YSc2AlGa2N6 (Pmm2)

YSc2AlGa2N6 was derived from YSc3In2N6 (Pmm2; itself made from ScN by substitution) by replacing In by Ga, then replacing 33.3% of the Sc by Al in an ordered pattern.

PBE: plane-wave DFT (VASP), gave the structure
PET-OMAD-S: machine-learned potential, relaxed for itself
SCAN: meta-GGA DFT (VASP), at the PBE geometry

Computing times, on virtual CPUs of a shared server
Method | k-points | One run
PBE (VASP) | 8×5×3 | 4.3 min on 1 CPU
SCAN (VASP) | 8×5×3 | 3.4 min on 4 CPUs
PET-OMAD-S | n/a | under 1 s on 1 CPU
One run is the wall time to compute the 12-atom cell from scratch, at fixed geometry with those k-points, plus any analysis of its bands, orbitals and charges, which differs between methods.

A machine-learned potential finds that this structure, once disturbed, distorts and gains at least 68 meV per atom.

Method | Band gap (eV) | Formation energy (eV/atom) | Volume per atom (Å³) | Harmonic-mean hole mass (m_e)
PBE | 1.07 | −0.994 | 11.17 | 0.53
PET-OMAD-S | n/a | −1.171 | 10.78 | n/a
SCAN | 1.40 | n/a | n/a | n/a

In PBE the gap is nearly direct; the valence edge is mainly N p; the conduction edge is mainly Ga s and N p.

At 0 K, PET-OMAD-S finds it unstable, with imaginary vibration at the zone centre (down to 188i cm⁻¹).

The crystal is orthorhombic (Pmm2). Its primitive cell in POSCAR format:
YSc2AlGa2N6
1.0
3.1407 0 0
0 4.539 0
0 0 9.4047
N Al Sc Y Ga
6 1 2 1 2
Direct
0 0.5 0.0231
0.5 0 0.1571
0 0.5 0.3295
0.5 0 0.5027
0 0.5 0.6566
0.5 0 0.8576
0 0 0.005
0 0 0.3191
0.5 0.5 0.4933
0.5 0.5 0.8384
0.5 0.5 0.165
0 0 0.6526

Y has 6 N at 2.28 to 2.34 Å; Sc has 6 N at 2.19 to 2.33 Å; Al has 6 N at 2.10 to 2.28 Å.